Relaxed structures: CuAlSTe

Films of CuAlSTe with (010) faces were cut to different thicknesses. Each has the bulk's composition, and bare surfaces. Indices refer to the conventional cell of the ordered crystal (Cc). On the tetragonal axes of the simpler crystal in which Al and Cu aren't told apart, (010) is of the type {110}. The in-plane lattice was held at the bulk's, and all atoms relaxed.

CuAlSTe (Cc), relaxed in PBEsol:
{"group": "Cc", "cell": {"a": 7.937, "b": 7.93, "c": 6.799, "beta": 124.68}, "sites": [["Al", "4a", 0.4546, 0.1059, 0.0014], ["Cu", "4a", 0.0016, 0.1522, 0.0002], ["S", "4a", 0.3477, 0.1242, 0.2512], ["Te", "4a", 0.3544, 0.3813, 0.7499]]}

The (010) surface of CuAlSTe (Cc), 4.0 Å film, relaxed in HSE06:
8
Lattice="6.9859 0.05 0 -2.221 6.4513 0 0 0 15.4141" pbc="T T F"
Te 3.884 2.325 6.085
S -0.84 5.769 7.042
Al 5.59 3.675 7.369
Cu 3.628 0.247 7.532
Cu 2.517 3.473 7.882
Al 6.701 0.449 8.045
S 0.271 2.543 8.372
Te 2.774 5.55 9.33

The (010) surface of CuAlSTe (Cc), 4.0 Å film, relaxed in PBEsol:
8
Lattice="6.9149 0 0 -2.2444 6.4174 0 0 0 15.4141" pbc="T T F"
Te 3.846 2.194 6.104
S -0.846 5.797 7.069
Al 5.422 3.679 7.471
Cu 3.631 0.165 7.552
Al 6.544 0.471 7.943
Cu 2.509 3.374 7.862
S 0.276 2.589 8.345
Te 2.723 5.403 9.31

The (010) surface of CuAlSTe (Cc), 4.0 Å film, relaxed in r2SCAN:
8
Lattice="6.959 0.0147 0 -2.2451 6.4507 0 0 0 15.4141" pbc="T T F"
Te 3.828 2.227 6.028
S -0.931 5.786 7.073
Al 5.434 3.675 7.429
Cu 3.825 0.244 7.541
Cu 2.702 3.469 7.873
Al 6.556 0.449 7.985
S 0.191 2.561 8.342
Te 2.705 5.452 9.386

The (010) surface of CuAlSTe (Cc), 7.9 Å film, relaxed in HSE06:
16
Lattice="6.9859 0.05 0 -2.221 6.4513 0 0 0 19.3793" pbc="T T F"
Te 3.692 2.664 6.252
S -0.981 5.697 6.75
Cu 3.179 0.366 7.096
Al 5.717 3.608 7.392
Al 0.25 0.234 8.518
S 0.302 2.517 8.639
Cu 2.775 3.137 8.661
Te 2.605 5.759 8.693
S 3.795 2.542 10.74
Cu -0.718 3.111 10.718
Te -0.887 5.734 10.686
Al 3.743 0.259 10.862
Al 2.224 3.583 11.987
Cu 6.672 0.391 12.283
S 2.512 5.722 12.629
Te 0.199 2.639 13.128

The (010) surface of CuAlSTe (Cc), 7.9 Å film, relaxed in PBEsol:
16
Lattice="6.9149 0 0 -2.2444 6.4174 0 0 0 19.3793" pbc="T T F"
Te 3.614 2.592 6.498
S -1.009 5.61 6.734
Cu 3.048 0.317 7.249
Al 5.583 3.596 7.739
Al 0.316 0.237 8.496
S 0.424 2.499 8.656
Te 2.546 5.687 8.696
Cu 2.671 3.134 8.88
Cu -0.787 3.134 10.499
S 3.881 2.499 10.723
Te -0.912 5.687 10.683
Al 3.773 0.237 10.883
Al 2.126 3.596 11.64
Cu 6.505 0.317 12.13
S 2.448 5.61 12.645
Te 0.157 2.592 12.881

The (010) surface of CuAlSTe (Cc), 7.9 Å film, relaxed in r2SCAN:
16
Lattice="6.959 0.0147 0 -2.2451 6.4507 0 0 0 19.3793" pbc="T T F"
Te 3.619 2.582 6.21
S -1.049 5.677 6.769
Cu 3.102 0.329 7.121
Al 5.576 3.565 7.474
Al 0.231 0.254 8.526
S 0.283 2.536 8.632
Cu 3.058 3.17 8.642
Te 2.532 5.737 8.669
S 3.762 2.543 10.747
Cu -0.421 3.163 10.738
Te -0.948 5.729 10.71
Al 3.711 0.261 10.854
Al 2.096 3.558 11.905
Cu 6.581 0.336 12.259
S 2.431 5.684 12.611
Te 0.139 2.574 13.169

The (010) surface of CuAlSTe (Cc), 11.9 Å film, relaxed in HSE06:
24
Lattice="6.9859 0.05 0 -2.221 6.4513 0 0 0 23.3445" pbc="T T F"
Te 3.677 2.651 6.148
S -1.01 5.749 6.814
Cu 3.172 0.409 7.15
Al 5.626 3.647 7.38
S 0.277 2.573 8.537
Cu 2.803 3.117 8.544
Al 0.206 0.298 8.557
Te 2.601 5.744 8.721
Cu -1.051 3.228 10.346
S 3.703 2.505 10.645
Te -0.94 5.804 10.755
Al 3.752 0.221 10.887
Al 2.641 3.447 12.458
Te 0.17 2.578 12.589
S 2.592 5.731 12.7
Cu 0.06 0.002 12.999
Te 3.711 2.518 14.623
Al -0.904 3.524 14.788
S -0.833 5.798 14.808
Cu 1.693 6.342 14.801
Al 6.737 0.421 15.965
Cu 2.061 3.635 16.194
S 0.101 2.523 16.53
Te 2.567 5.877 17.197

The (010) surface of CuAlSTe (Cc), 11.9 Å film, relaxed in PBEsol:
24
Lattice="6.9149 0 0 -2.2444 6.4174 0 0 0 23.3445" pbc="T T F"
Te 3.619 2.567 6.243
S -1.028 5.71 6.882
Cu 3.056 0.435 7.365
Al 5.465 3.609 7.638
Al 0.238 0.321 8.614
S 0.341 2.588 8.61
Cu 2.733 3.038 8.593
Te 2.535 5.645 8.738
Cu -1.066 3.209 10.298
S 3.684 2.469 10.605
Te -0.988 5.733 10.827
Al 3.741 0.182 10.906
Al 2.619 3.39 12.439
Te 0.134 2.524 12.517
S 2.561 5.678 12.739
Cu 0.056 0 13.046
Te 3.658 2.437 14.607
Al -0.885 3.53 14.731
S -0.781 5.797 14.735
Cu 1.611 6.246 14.752
Al 6.587 0.4 15.707
Cu 1.934 3.644 15.979
S 0.095 2.502 16.463
Te 2.497 5.776 17.101

The (010) surface of CuAlSTe (Cc), 11.9 Å film, relaxed in r2SCAN:
24
Lattice="6.959 0.0147 0 -2.2451 6.4507 0 0 0 23.3445" pbc="T T F"
Te 3.648 2.589 6.148
S -1.05 5.743 6.854
Cu 3.106 0.409 7.218
Al 5.526 3.621 7.51
Al 0.195 0.325 8.574
S 0.287 2.589 8.561
Cu 3.012 3.116 8.56
Te 2.537 5.703 8.708
Cu -1.094 3.242 10.284
S 3.681 2.465 10.658
Te -1.014 5.787 10.795
Al 3.715 0.175 10.88
Te 0.108 2.562 12.55
Al 2.593 3.4 12.465
S 2.558 5.691 12.687
Cu 0.028 0.017 13.06
Te 3.66 2.478 14.636
Al -0.927 3.55 14.77
S -0.836 5.814 14.783
Cu 1.889 6.341 14.785
Al 6.649 0.395 15.835
Cu 1.983 3.635 16.127
S 0.072 2.518 16.49
Te 2.525 5.814 17.196

The (010) surface of CuAlSTe (Cc), 15.9 Å film, relaxed in HSE06:
32
Lattice="6.9859 0.05 0 -2.221 6.4513 0 0 0 27.3096" pbc="T T F"
Te 3.655 2.675 6.134
S -1.03 5.753 6.739
Cu 3.146 0.41 7.078
Al 5.621 3.659 7.35
Al 0.195 0.314 8.482
S 0.264 2.586 8.52
Cu 2.872 3.157 8.557
Te 2.587 5.773 8.651
Cu -1.052 3.221 10.35
S 3.695 2.533 10.679
Te -0.95 5.802 10.665
Al 3.725 0.241 10.81
Al 2.625 3.49 12.491
Te 0.184 2.559 12.613
S 2.549 5.772 12.623
Cu 4.773 6.467 12.848
Cu 1.28 6.442 14.462
Te 3.677 2.584 14.697
S -0.944 5.747 14.686
Al -0.868 3.465 14.818
Al 0.232 0.216 16.499
S 0.202 2.508 16.631
Te 2.543 5.827 16.644
Cu 2.441 3.246 16.96
Te -0.906 5.748 18.659
Al 3.688 0.339 18.828
S 3.757 2.611 18.79
Cu -0.621 3.132 18.753
Al 2.128 3.634 19.96
Cu 6.639 0.435 20.232
S 2.463 5.778 20.57
Te 0.162 2.65 21.175

The (010) surface of CuAlSTe (Cc), 15.9 Å film, relaxed in PBEsol:
32
Lattice="6.9149 0 0 -2.2444 6.4174 0 0 0 27.3096" pbc="T T F"
Te 3.601 2.599 6.297
S -1.038 5.707 6.823
Cu 3.029 0.435 7.339
Al 5.478 3.629 7.659
Al 0.236 0.334 8.551
S 0.343 2.597 8.641
Cu 2.751 3.074 8.662
Te 2.529 5.677 8.704
Cu -1.071 3.201 10.33
S 3.672 2.506 10.692
Te -0.996 5.728 10.744
Al 3.711 0.207 10.856
Al 2.591 3.45 12.515
Te 0.142 2.506 12.573
S 2.499 5.734 12.698
Cu 4.663 6.376 12.868
Cu 1.205 6.376 14.441
S -0.959 5.734 14.611
Te 3.599 2.506 14.736
Al -0.867 3.45 14.795
Al 0.253 0.207 16.454
S 0.215 2.506 16.617
Te 2.461 5.728 16.566
Cu 2.387 3.201 16.98
Cu -0.706 3.074 18.647
Te -0.928 5.677 18.606
S 3.801 2.597 18.668
Al 3.693 0.334 18.758
Al 2.02 3.629 19.65
Cu 6.486 0.435 19.971
S 2.419 5.707 20.487
Te 0.143 2.599 21.012

The (010) surface of CuAlSTe (Cc), 15.9 Å film, relaxed in r2SCAN:
32
Lattice="6.959 0.0147 0 -2.2451 6.4507 0 0 0 27.3096" pbc="T T F"
Te 3.624 2.611 6.173
S -1.059 5.739 6.782
Cu 3.09 0.396 7.164
Al 5.534 3.632 7.498
Al 0.199 0.337 8.501
S 0.287 2.598 8.557
Cu 3.073 3.167 8.604
Te 2.536 5.738 8.668
Cu -1.107 3.232 10.278
S 3.672 2.503 10.721
Te -1.006 5.78 10.699
Al 3.704 0.203 10.836
Al 2.575 3.474 12.521
Te 0.127 2.542 12.574
S 2.504 5.758 12.664
Cu 4.703 6.436 12.855
Cu 1.223 6.428 14.454
S -0.976 5.751 14.646
Te 3.606 2.55 14.735
Al -0.904 3.466 14.789
Al 0.225 0.196 16.473
S 0.193 2.495 16.589
Te 2.474 5.788 16.611
Cu 2.373 3.239 17.032
Te -0.943 5.731 18.641
Cu -0.406 3.16 18.706
Al 3.678 0.345 18.809
S 3.767 2.605 18.753
Al 2.054 3.625 19.812
Cu 6.57 0.403 20.145
S 2.42 5.747 20.528
Te 0.145 2.604 21.136
